Relaxed structures: YScO3

In YScO3, every Y atom was replaced by Ga, In or La. Each began in the structure of YScO3, and the atoms and the lattice relaxed within its symmetry.

YScO3 (R3c), relaxed in r2SCAN (our DFT code):
{"group": "R3c", "cell": {"a": 5.563, "c": 14.368}, "sites": [["O", "18b", 0.0224, 0.3927, 0.4132], ["Sc", "6a", 0, 0, 0.1456], ["Y", "6a", 0, 0, 0.3647]]}

YScO3 (R3c), relaxed in SOGGA (VASP):
{"group": "R3c", "cell": {"a": 5.535, "c": 14.244}, "sites": [["O", "18b", 0.0238, 0.3927, 0.4133], ["Sc", "6a", 0, 0, 0.1453], ["Y", "6a", 0, 0, 0.3648]]}

YScO3 (R3c), relaxed in r2SCAN+D3(BJ) (our DFT code):
{"group": "R3c", "cell": {"a": 5.551, "c": 14.286}, "sites": [["O", "18b", 0.0225, 0.3932, 0.413], ["Sc", "6a", 0, 0, 0.1456], ["Y", "6a", 0, 0, 0.3653]]}

GaScO3 (R3c), relaxed in r2SCAN (our DFT code):
{"group": "R3c", "cell": {"a": 5.168, "c": 13.746}, "sites": [["Ga", "6a", 0, 0, 0.3545], ["O", "18b", 0.0466, 0.3538, 0.4181], ["Sc", "6a", 0, 0, 0.1412]]}

GaScO3 (R3c), relaxed in SOGGA (VASP):
{"group": "R3c", "cell": {"a": 5.166, "c": 13.7}, "sites": [["Ga", "6a", 0, 0, 0.3549], ["O", "18b", 0.0466, 0.3552, 0.4181], ["Sc", "6a", 0, 0, 0.1409]]}

GaScO3 (R3c), relaxed in r2SCAN+D3(BJ) (our DFT code):
{"group": "R3c", "cell": {"a": 5.156, "c": 13.684}, "sites": [["Ga", "6a", 0, 0, 0.1456], ["O", "18b", 0.0205, 0.3804, 0.915], ["Sc", "6a", 0, 0, 0.3592]]}

InScO3 (R3c), relaxed in r2SCAN (our DFT code):
{"group": "R3c", "cell": {"a": 5.412, "c": 14.463}, "sites": [["In", "6a", 0, 0, 0.1416], ["O", "18b", 0.0418, 0.3606, 0.918], ["Sc", "6a", 0, 0, 0.3544]]}

InScO3 (R3c), relaxed in SOGGA (VASP):
{"group": "R3c", "cell": {"a": 5.404, "c": 14.399}, "sites": [["In", "6a", 0, 0, 0.3591], ["O", "18b", 0.0162, 0.306, 0.7485], ["Sc", "6a", 0, 0, 0.1455]]}

InScO3 (R3c), relaxed in r2SCAN+D3(BJ) (our DFT code):
{"group": "R3c", "cell": {"a": 5.399, "c": 14.406}, "sites": [["In", "6a", 0, 0, 0.3586], ["O", "18b", 0.0147, 0.306, 0.7486], ["Sc", "6a", 0, 0, 0.1455]]}

LaScO3 (R3c), relaxed in r2SCAN (our DFT code):
{"group": "R3c", "cell": {"a": 5.761, "c": 13.924}, "sites": [["La", "6a", 0, 0, 0.1095], ["O", "18b", 0.0809, 0.3405, 0.9295], ["Sc", "6a", 0, 0, 0.3519]]}

LaScO3 (R3c), relaxed in SOGGA (VASP):
{"group": "R3c", "cell": {"a": 5.721, "c": 13.865}, "sites": [["La", "6a", 0, 0, 0.1142], ["O", "18b", 0.0813, 0.3448, 0.9276], ["Sc", "6a", 0, 0, 0.3531]]}

LaScO3 (R3c), relaxed in r2SCAN+D3(BJ) (our DFT code):
{"group": "R3c", "cell": {"a": 5.747, "c": 13.827}, "sites": [["La", "6a", 0, 0, 0.1064], ["O", "18b", 0.0799, 0.3384, 0.9307], ["Sc", "6a", 0, 0, 0.3514]]}

LaScO3 (R3c), held on the lattice of YScO3, relaxed in r2SCAN (our DFT code):
{"group": "R3c", "cell": {"a": 5.563, "c": 14.368}, "sites": [["La", "6a", 0, 0, 0.115], ["O", "18b", 0.0887, 0.3432, 0.9277], ["Sc", "6a", 0, 0, 0.352]]}

LaScO3 (R3c), held on the lattice of YScO3, relaxed in SOGGA (VASP):
{"group": "R3c", "cell": {"a": 5.535, "c": 14.244}, "sites": [["La", "6a", 0, 0, 0.1173], ["O", "18b", 0.0877, 0.3458, 0.9267], ["Sc", "6a", 0, 0, 0.3527]]}

LaScO3 (R3c), held on the lattice of YScO3, relaxed in r2SCAN+D3(BJ) (our DFT code):
{"group": "R3c", "cell": {"a": 5.551, "c": 14.286}, "sites": [["La", "6a", 0, 0, 0.3864], ["O", "18b", 0.0092, 0.422, 0.4052], ["Sc", "6a", 0, 0, 0.1481]]}
